Tetragonal Ta3Pt4 from first principles

The starting structure is a calculated one from the Alexandria database (agm003258767).

VASP relaxed the cell in r2SCAN, with PBE PAW potentials (Ta_pv, Pt), a 500 eV cutoff, Gaussian smearing of 0.1 eV. A copy was also relaxed with the machine-learned potential PET-OMAD-S.

Computing times, on virtual CPUs of a shared Intel Xeon server
Method | k-points | One run
r2SCAN (VASP) | 11×11×11 | 4.8 min on 2 CPUs
MGGAC (VASP) | 11×11×11 | 3.7 min on 2 CPUs
rSCAN (VASP) | 11×11×11 | 5.8 min on 2 CPUs
PET-OMAD-S | n/a | under 1 s on 1 CPU
One run is the wall time to compute the 7-atom cell from scratch, at fixed geometry with those k-points, plus any analysis of its bands, orbitals and charges, which differs between methods.

The density of states is a broadened average over interpolated bands, and can be 20% or more from the value at the Fermi level itself.

Method | Formation energy (eV/atom) | Volume per atom (Å³) | Bulk modulus (GPa) | Density of states at E_F (states/eV per atom)
r2SCAN | −0.728 | 16.52 | n/a | 0.45
PET-OMAD-S | −0.677 | 16.21 | 246 | n/a

It has no band gap in r2SCAN, and the states at the Fermi level are mainly Ta d and Pt d.

At 0 K, PET-OMAD-S finds no imaginary vibration in a supercell of 28 atoms.

Tetragonal, I4/mmm (No. 139), with a = 3.368 Å, c = 20.385 Å
Ta 2a (0, 0, 0), 4e (0, 0, 0.2937)
Pt 4e (0, 0, 0.1439), 4e (0, 0, 0.4326)